Trigonal Mg3CdHfO6 from first principles

This crystal was derived from Mg3CdSnO6 (R3m; itself made from Zn3In2O6 by substitution) by replacing Sn by Hf.

Method
VASP relaxed the cell in r2SCAN, with PBE PAW potentials (O, Mg, Cd, Hf_pv), a 520 eV cutoff, Gaussian smearing of 0.1 eV. A copy was also relaxed with the machine-learned potential PET-OMat-S.

Computing times, on virtual CPUs of a shared Intel Xeon server
Method | k-points | One run
r2SCAN (VASP) | 10×10×10 | 4 min on 4 CPUs
MS-B86bl (VASP) | 10×10×10 | 9.6 min on 2 CPUs
PET-OMat-S | n/a | under 1 s on 1 CPU
One run is the wall time to compute the 11-atom cell from scratch, at fixed geometry with those k-points, plus any analysis of its bands, orbitals and charges, which differs between methods.

The density of states is a broadened average over interpolated bands, and can be 20% or more from the value at the Fermi level itself.

Structure
The crystal is trigonal (R3m). Its primitive cell in fractional coordinates:
a, b, c = 3.417, 3.417, 14.438 Å; α, β, γ = 96.8°, 96.8°, 60°
O 0.9101 0.9101 0.7302
O 0.0875 0.0875 0.2625
O 0.1943 0.1943 0.5829
O 0.814 0.814 0.4421
O 0.3056 0.3056 0.9168
O 0.6934 0.6934 0.0803
Mg 0.2626 0.2626 0.7879
Mg 0.7377 0.7377 0.2131
Mg 0.1317 0.1317 0.395
Cd 0.0004 0.0004 0.001
Hf 0.8628 0.8628 0.5884

Properties
Property | r2SCAN | PET-OMat-S
Formation energy (eV/atom) | −2.501 | n/a
Volume per atom (Å³) | 13.14 | 13.55
Bulk modulus (GPa) | n/a | 115
Density of states within 0.4 eV of E_F (states/eV per atom) | 0.28 | n/a

It has no band gap in r2SCAN, and the states at the Fermi level are mainly O p.

Stability
At 0 K, PET-OMat-S finds no imaginary vibration in a supercell of 44 atoms.